Computed properties of Sn4SSe6Te (Pm)

Sn4SSe6Te was modelled from Mo4SSe6Te (Pm; itself made from MoSe2 by substitution) by replacing Mo by Sn.

VASP relaxed the cell in PBE+D3(BJ), with PBE PAW potentials (S, Se, Sn_d, Te), a 450 eV cutoff, Gaussian smearing of 0.1 eV.

Computing times, on virtual CPUs of a shared server
Method | k-points | One run
PBE+D3(BJ) (VASP) | 6×10×3 | 2.6 min on 6 CPUs
One run is the wall time to compute the 12-atom cell from scratch, at fixed geometry with those k-points, plus any analysis of its bands, orbitals and charges, which differs between methods.

An atom moved by 1.1 Å as the cell relaxed, so its bonds may not be those that it was built with. The cell's proportions changed by 47% as it relaxed. The density of states is a broadened average over interpolated bands, and can be 20% or more from the value at the Fermi level itself. The formation energy's elemental references include the S8 molecule.

Formation energy (eV/atom): PBE+D3(BJ) gives −0.333
Volume per atom (Å³): PBE+D3(BJ) gives 26.08
Density of states within 0.4 eV of E_F (states/eV per atom): PBE+D3(BJ) gives 0.19

It has no band gap in PBE+D3(BJ), and the states at the Fermi level are mainly Se p, Te p and Sn s.

data_Sn4SSe6Te
_symmetry_space_group_name_H-M 'Pm'
_symmetry_Int_Tables_number 6
_cell_length_a 6.674
_cell_length_b 3.838
_cell_length_c 12.423
_cell_angle_alpha 90
_cell_angle_beta 100.38
_cell_angle_gamma 90
loop_
_atom_site_label
_atom_site_fract_x
_atom_site_fract_y
_atom_site_fract_z
S1 0.7911 0.5 0.8717
Se1 0.1318 0 0.3817
Se2 0.3706 0.5 0.6252
Se3 0.7098 0 0.1206
Se4 0.301 0 0.8882
Se5 0.6206 0.5 0.38
Se6 0.1998 0.5 0.1184
Sn1 0.5854 0 0.7531
Sn2 0.9165 0.5 0.2528
Sn3 0.0887 0.5 0.7589
Sn4 0.4141 0 0.2462
Te1 0.8705 0 0.6032